Relaxed structures: B2NP

In B2NP, one P atom in 7 was replaced by Si, Ge or Se. All runs used one cell of 28 atoms, in which the atoms and the lattice relaxed.

Si substituting for P in B2NP (R3m), 1 in 7, relaxed in PBEsol (GPAW):
{"group": "R3", "cell": {"a": 7.604, "c": 14.602}, "sites": [["B", "3a", 0, 0, 0.1566], ["B", "3a", 0, 0, 0.6293], ["B", "9b", 0.048, 0.8074, 0.8269], ["B", "9b", 0.0488, 0.8094, 0.2986], ["B", "9b", 0.1425, 0.4272, 0.6319], ["B", "9b", 0.1427, 0.4278, 0.1561], ["N", "3a", 0, 0, 0.2649], ["N", "9b", 0.0474, 0.8078, 0.9335], ["N", "9b", 0.1415, 0.4265, 0.263], ["P", "9b", 0.0495, 0.8087, 0.4342], ["P", "9b", 0.1433, 0.426, 0.7674], ["Si", "3a", 0, 0, 0.7644]]}

Ge substituting for P in B2NP (R3m), 1 in 7, relaxed in PBEsol (GPAW):
{"group": "R3", "cell": {"a": 7.629, "c": 14.623}, "sites": [["B", "3a", 0, 0, 0.373], ["B", "3a", 0, 0, 0.8434], ["B", "9b", 0.047, 0.2386, 0.5109], ["B", "9b", 0.0493, 0.2401, 0.0346], ["B", "9b", 0.137, 0.7158, 0.8391], ["B", "9b", 0.1425, 0.7152, 0.3678], ["Ge", "3a", 0, 0, 0.237], ["N", "3a", 0, 0, 0.735], ["N", "9b", 0.0479, 0.2398, 0.4041], ["N", "9b", 0.1407, 0.7142, 0.733], ["P", "9b", 0.0499, 0.2397, 0.899], ["P", "9b", 0.1417, 0.7149, 0.2322]]}

Se substituting for P in B2NP (R3m), 1 in 7, relaxed in PBEsol (GPAW):
{"group": "R3", "cell": {"a": 7.664, "c": 14.551}, "sites": [["B", "3a", 0, 0, 0.1574], ["B", "3a", 0, 0, 0.6229], ["B", "9b", 0.047, 0.8095, 0.2993], ["B", "9b", 0.05, 0.8011, 0.8255], ["B", "9b", 0.1419, 0.4289, 0.1562], ["B", "9b", 0.144, 0.4277, 0.6326], ["N", "3a", 0, 0, 0.2657], ["N", "9b", 0.0483, 0.8096, 0.9323], ["N", "9b", 0.1444, 0.4313, 0.2647], ["P", "9b", 0.0461, 0.8102, 0.4341], ["P", "9b", 0.1431, 0.4309, 0.7678], ["Se", "3a", 0, 0, 0.7667]]}
